Crystal record: Zr3Nb3Ir2 (R32)

This crystal was derived from Ti3Nb3Ir2 (R32) by replacing Ti by Zr.

The geometry is from r2SCAN (our DFT code, 500 eV cutoff) under symmetry constraints. Values from PBEsol (our DFT code) follow a separate relaxation.

Computing times, on virtual CPUs of a shared AMD EPYC server
Method | k-points | One run
r2SCAN (our DFT code) | 8×8×8 | 1.9 min on 1 CPU
PBEsol (our DFT code) | 8×8×8 | 58 s on 1 CPU
OFR2 (VASP) | 8×8×8 | not given
r2SCAN+rVV10 (VASP) | 8×8×8 | not given
HSE06 (our DFT code) | 7×7×7 | 78 s on 8 CPUs
HSEsol+SOC (our DFT code) | 7×7×7 | 5.9 min on 16 CPUs
One run is the wall time to compute the 8-atom cell from scratch, at fixed geometry with those k-points, plus any analysis of its bands, orbitals and charges, which differs between methods.

The resistivity is only the part that phonons cause in a perfect, ordered crystal, by the Boltzmann equation with harmonic phonons and no thermal expansion. In tests, half of 74 compounds measured 1.1 to 2 times r2SCAN's value, or 1.2 to 2.1 times PBEsol's, in part from their defects. A quarter measured more, carbides often several times as much, and a few about a third less than was computed. Spin-orbit coupling is left out, and can matter with Ir: in tests with Ta, W, Re, Ir and Pt, leaving it out put the resistivity 4 to 36% low. The mean over directions is the inverse of the mean conductivity, and is near a polycrystal's value.

{"space_group": "R32 (No. 155, hexagonal axes)", "abc_angstrom": [7.459, 7.459, 9.117], "angles": [90, 90, 120], "sites": [["Zr", "9d", 0, 0.2501, 0], ["Nb", "9e", 0, 0.7508, 0.5], ["Ir", "6c", 0, 0, 0.254]]}

Method | Formation energy (eV/atom) | Volume per atom (Å³) | Resistivity from phonons at 300 K (mean over directions), in μΩ cm | Bulk modulus (GPa)
r2SCAN | −0.465 | 18.30 | 37.8 | n/a
PBEsol | −0.429 | 17.84 | 34.0 | 191

It has no band gap in r2SCAN, and the states at the Fermi level are mainly Nb d and Zr d. It has none in HSE06 or HSEsol+SOC either.

At 0 K, r2SCAN finds no imaginary vibration in a supercell of 64 atoms.